Relaxed structures: W2ReO9

In W2ReO9, one W atom in 4 was replaced by Nb or Ta. All runs used one cell of 24 atoms, in which the atoms and the lattice relaxed.

Nb substituting for W in W2ReO9 (Cmmm), 1 in 4, relaxed in r2SCAN (VASP):
24
Lattice="7.4318 0.0187 -0.0008 -0.0008 0 7.6785 3.6993 -6.3633 3.8389" pbc="T T T"
O 5.67 -3.073 1.897
O 3.761 -3.683 3.724
W 1.983 -3.346 3.723
W 5.699 -3.01 3.701
O 8.722 -5.052 3.859
O 6.111 -4.956 3.868
O 7.46 -2.673 3.911
O 2.411 -1.383 3.858
O 4.997 -1.31 3.862
Re 7.277 -6.352 4.013
O 1.936 -3.261 5.699
O 5.475 -3.126 5.72
O 7.315 -6.349 5.8
Nb 9.375 -3.327 7.549
W 5.616 -3.032 7.525
O 7.4 -2.715 7.585
O 8.684 -5.12 7.694
O 6.069 -4.992 7.697
O 2.394 -1.323 7.706
O 5.003 -1.275 7.688
O 3.779 -3.655 7.78
Re 7.271 -6.34 7.854
O 7.301 -6.344 9.642
O 9.185 -3.201 9.612

Nb substituting for W in W2ReO9 (Cmmm), 1 in 4, relaxed in PBEsol (VASP):
24
Lattice="7.4669 0.0229 0.0006 0.0006 0.0004 7.6321 3.7139 -6.3597 3.816" pbc="T T T"
Re 3.64 0.011 0.124
O 9.231 -3.184 1.926
O 5.654 -3.095 1.884
O 3.763 -3.666 3.73
W 1.986 -3.302 3.743
W 5.717 -3.049 3.709
O 6.141 -4.957 3.832
O 8.75 -5.031 3.834
O 2.42 -1.38 3.832
O 5.009 -1.319 3.83
O 7.479 -2.678 3.861
O 1.894 -3.238 5.673
O 5.52 -3.133 5.684
O 7.373 -6.344 5.762
W 5.648 -3.07 7.514
O 6.105 -4.989 7.641
Nb 1.948 -3.297 7.556
O 7.428 -2.712 7.563
O 5.025 -1.288 7.637
O 8.72 -5.088 7.652
O 3.783 -3.64 7.701
O 2.417 -1.323 7.657
Re 7.346 -6.34 7.756
O 7.361 -6.344 9.579

Ta substituting for W in W2ReO9 (Cmmm), 1 in 4, relaxed in r2SCAN (VASP):
24
Lattice="7.4402 0.0213 0 0 0 7.6156 3.7018 -6.3856 3.8078" pbc="T T T"
O 1.851 -3.193 1.941
O 5.571 -3.182 1.909
O 3.72 0.011 1.904
O 6.129 -5.015 3.808
O 8.73 -5.02 3.808
O 3.719 -3.645 3.808
W 1.851 -3.193 3.808
W 5.571 -3.182 3.808
O 7.423 -2.719 3.808
O 2.412 -1.344 3.808
O 5.013 -1.349 3.808
O 1.851 -3.193 5.675
O 5.571 -3.182 5.706
O 3.72 0.011 5.712
Re 7.418 -6.369 7.616
O 8.721 -5.076 7.616
O 6.11 -5.042 7.616
O 3.756 -3.651 7.616
Ta 1.851 -3.193 7.616
W 5.571 -3.182 7.616
O 7.386 -2.713 7.616
O 2.421 -1.289 7.616
O 5.032 -1.322 7.616
Re 3.724 0.005 7.616

Ta substituting for W in W2ReO9 (Cmmm), 1 in 4, relaxed in PBEsol (VASP):
24
Lattice="7.4468 0.0222 0 0 0 7.6168 3.7042 -6.3887 3.8084" pbc="T T T"
O 1.852 -3.194 1.94
O 5.575 -3.183 1.91
O 3.723 0.011 1.904
O 6.137 -5.013 3.808
O 8.734 -5.018 3.808
O 3.721 -3.639 3.808
W 1.852 -3.194 3.808
W 5.575 -3.183 3.808
O 7.43 -2.727 3.808
O 5.014 -1.353 3.808
O 2.417 -1.348 3.808
O 1.852 -3.194 5.677
O 5.575 -3.183 5.707
O 3.723 0.011 5.713
Re 7.423 -6.373 7.617
O 8.727 -5.071 7.617
O 6.117 -5.039 7.617
O 3.758 -3.648 7.617
Ta 1.852 -3.194 7.617
W 5.575 -3.183 7.617
O 7.393 -2.718 7.617
O 2.424 -1.296 7.617
O 5.034 -1.328 7.617
Re 3.728 0.007 7.617
